Crystal record: YRhAuIn (Pmmm)

YRhAuIn was derived from YRhAuAg (Pmmm) by replacing Ag by In.

How was it computed?
The DFT code relaxed the cell in r2SCAN, with the DFT code's soft PAW datasets, plane waves to 500 eV, Gaussian smearing of 0.1 eV. A copy was also relaxed with the hybrid HSE06.

Computing times, on virtual CPUs of a shared AMD EPYC server
Method | k-points | One run
r2SCAN | 10×10×9 | 77 s on 1 CPU
r2SCAN+SOC | 10×10×9 | 75 s on 2 CPUs
HSE06 | 8×8×7 | 54 s on 4 CPUs
PBEsol+DMFT (w2dynamics) | 12×10×8 | not given
One run is the wall time to compute the 4-atom cell from scratch, at fixed geometry with those k-points, plus any analysis of its bands, orbitals and charges, which differs between methods. DMFT's k-points and times are for primitive cells, which can have fewer atoms, and one run covers its bands and all the iterations of its loop.

The cell's proportions changed by 25% as it relaxed. A machine-learned potential finds that this structure, once disturbed, distorts and gains at least 12 meV per atom. The plasma energy is the unscreened one, from the bands' slopes on the Fermi surface, which was sampled on a fine grid of its own, and not on the k-mesh. It is not the plasmon's energy, which is shifted by transitions between bands. Among metals that have been measured, Drude fits to optical data mostly come within 10% of such values for simple and noble metals. They are up to about 40% lower for transition metals and their compounds, and lower still for strongly correlated ones. The mean over directions is a root mean square. Spin-orbit coupling can matter with Au: in tests on metals with 5d elements, it lowered the plasma energy by 5% typically and 17% at most. The product ρλ of resistivity and mean free path follows from the Fermi surface alone, which was sampled on a fine grid of its own, and not on the k-mesh. It assumes one mean free path λ for all electrons, and gives neither ρ nor λ by itself. The smaller it is, the less resistivity a thin film's or wire's surfaces add. As a guide to real films it is rough: among metals that have been measured, fits to resistivity against thickness match it for some, and are larger for most, at times tenfold. The mean over directions is a harmonic one. Spin-orbit coupling can matter with Au: in tests on W and Pt, it raised ρλ by 10 to 25%. HSE06 tends to make a metal's bands too wide and its moments too large, so a GGA is often nearer to measurement.

What does the calculation predict?
Method | Formation energy (eV/atom) | Volume per atom (Å³) | Drude plasma energy (mean over directions), in eV | Resistivity times mean free path, ρλ (mean over directions), in 10⁻¹⁶ Ω m²
r2SCAN | −0.642 | 19.63 | 5.62 | 12.2
HSE06 | −0.690 | 19.59 | n/a | n/a

It has no band gap in r2SCAN. It has none in HSE06 either. Dynamical mean-field theory (PBEsol+DMFT in w2dynamics; U = 4.5 eV and J = 0.67 eV on Rh d) describes the paramagnet at 600 K. Such results depend on U and J. The paramagnet is a Fermi liquid. It has a mass enhancement of 1.0 and no large unscreened d moment.

What is known of its stability?
At 0 K, PBEsol in a DFT program finds no imaginary vibration at the zone centre, though the machine-learned potential MACE-MPA-0 finds it unstable, with imaginary vibration in a supercell of 32 atoms (down to 40i cm⁻¹).

Where are the atoms?
The crystal is orthorhombic (Pmmm). Its primitive cell in POSCAR format:
YRhAuIn
1.0
3.5787 0 0
0 4.5586 0
0 0 4.8133
Y Rh In Au
1 1 1 1
Direct
0 0 0
0.5 0.5 0
0 0.5 0.5
0.5 0 0.5